Relaxed structures: NbRh2Al3

In NbRh2Al3, a fraction x of the Nb atoms was replaced by Ta. Every composition used one cell of 12 atoms with 2 of these sites, and the atoms and the lattice relaxed.

NbRh2Al3 (P4/mmm), relaxed in optB86b-vdW (VASP):
{"group": "P4/mmm", "cell": {"a": 2.958, "c": 9.908}, "sites": [["Al", "1d", 0.5, 0.5, 0.5], ["Al", "2h", 0.5, 0.5, 0.1959], ["Nb", "1a", 0, 0, 0], ["Rh", "2g", 0, 0, 0.3468]]}

NbRh2Al3 (P4/mmm), relaxed in r2SCAN-L (VASP):
{"group": "P4/mmm", "cell": {"a": 2.957, "c": 9.893}, "sites": [["Al", "1d", 0.5, 0.5, 0.5], ["Al", "2h", 0.5, 0.5, 0.1962], ["Nb", "1a", 0, 0, 0], ["Rh", "2g", 0, 0, 0.3469]]}

NbRh2Al3 (P4/mmm), relaxed in r2SCAN+rVV10+SOC (our DFT code):
{"group": "P4/mmm", "cell": {"a": 2.945, "c": 9.869}, "sites": [["Al", "1d", 0.5, 0.5, 0.5], ["Al", "2h", 0.5, 0.5, 0.1969], ["Nb", "1a", 0, 0, 0], ["Rh", "2g", 0, 0, 0.3473]]}

TaNbRh4Al6 (I4/mmm), relaxed in PBEsol (our DFT code):
{"group": "I4/mmm", "cell": {"a": 4.151, "c": 19.772}, "sites": [["Al", "4d", 0, 0.5, 0.25], ["Al", "8g", 0, 0.5, 0.098], ["Nb", "2b", 0, 0, 0.5], ["Rh", "4e", 0, 0, 0.1736], ["Rh", "4e", 0, 0, 0.3267], ["Ta", "2a", 0, 0, 0]]}

TaNbRh4Al6 (I4/mmm), relaxed in optB86b-vdW (VASP):
{"group": "I4/mmm", "cell": {"a": 4.174, "c": 19.879}, "sites": [["Al", "4d", 0, 0.5, 0.25], ["Al", "8g", 0, 0.5, 0.0979], ["Nb", "2b", 0, 0, 0.5], ["Rh", "4e", 0, 0, 0.1736], ["Rh", "4e", 0, 0, 0.3267], ["Ta", "2a", 0, 0, 0]]}

TaNbRh4Al6 (I4/mmm), relaxed in r2SCAN-L (VASP):
{"group": "I4/mmm", "cell": {"a": 4.174, "c": 19.838}, "sites": [["Al", "4d", 0, 0.5, 0.25], ["Al", "8g", 0, 0.5, 0.098], ["Nb", "2b", 0, 0, 0.5], ["Rh", "4e", 0, 0, 0.1736], ["Rh", "4e", 0, 0, 0.3266], ["Ta", "2a", 0, 0, 0]]}

TaNbRh4Al6 (I4/mmm), relaxed in r2SCAN+rVV10+SOC (our DFT code):
{"group": "I4/mmm", "cell": {"a": 4.158, "c": 19.77}, "sites": [["Al", "4d", 0, 0.5, 0.25], ["Al", "8g", 0, 0.5, 0.0983], ["Nb", "2b", 0, 0, 0.5], ["Rh", "4e", 0, 0, 0.1738], ["Rh", "4e", 0, 0, 0.3265], ["Ta", "2a", 0, 0, 0]]}

TaNbRh4Al6 (I4/mmm), relaxed in HSE06 (our DFT code):
{"group": "I4/mmm", "cell": {"a": 4.155, "c": 19.766}, "sites": [["Al", "4d", 0, 0.5, 0.25], ["Al", "8g", 0, 0.5, 0.0985], ["Nb", "2b", 0, 0, 0.5], ["Rh", "4e", 0, 0, 0.174], ["Rh", "4e", 0, 0, 0.3262], ["Ta", "2a", 0, 0, 0]]}

TaRh2Al3 (P4/mmm), relaxed in optB86b-vdW (VASP):
{"group": "P4/mmm", "cell": {"a": 2.945, "c": 9.969}, "sites": [["Al", "1d", 0.5, 0.5, 0.5], ["Al", "2h", 0.5, 0.5, 0.1957], ["Rh", "2g", 0, 0, 0.347], ["Ta", "1a", 0, 0, 0]]}

TaRh2Al3 (P4/mmm), relaxed in r2SCAN-L (VASP):
{"group": "P4/mmm", "cell": {"a": 2.946, "c": 9.946}, "sites": [["Al", "1d", 0.5, 0.5, 0.5], ["Al", "2h", 0.5, 0.5, 0.1959], ["Rh", "2g", 0, 0, 0.3471], ["Ta", "1a", 0, 0, 0]]}

TaRh2Al3 (P4/mmm), relaxed in r2SCAN+rVV10+SOC (our DFT code):
{"group": "P4/mmm", "cell": {"a": 2.936, "c": 9.895}, "sites": [["Al", "1d", 0.5, 0.5, 0.5], ["Al", "2h", 0.5, 0.5, 0.1961], ["Rh", "2g", 0, 0, 0.3473], ["Ta", "1a", 0, 0, 0]]}
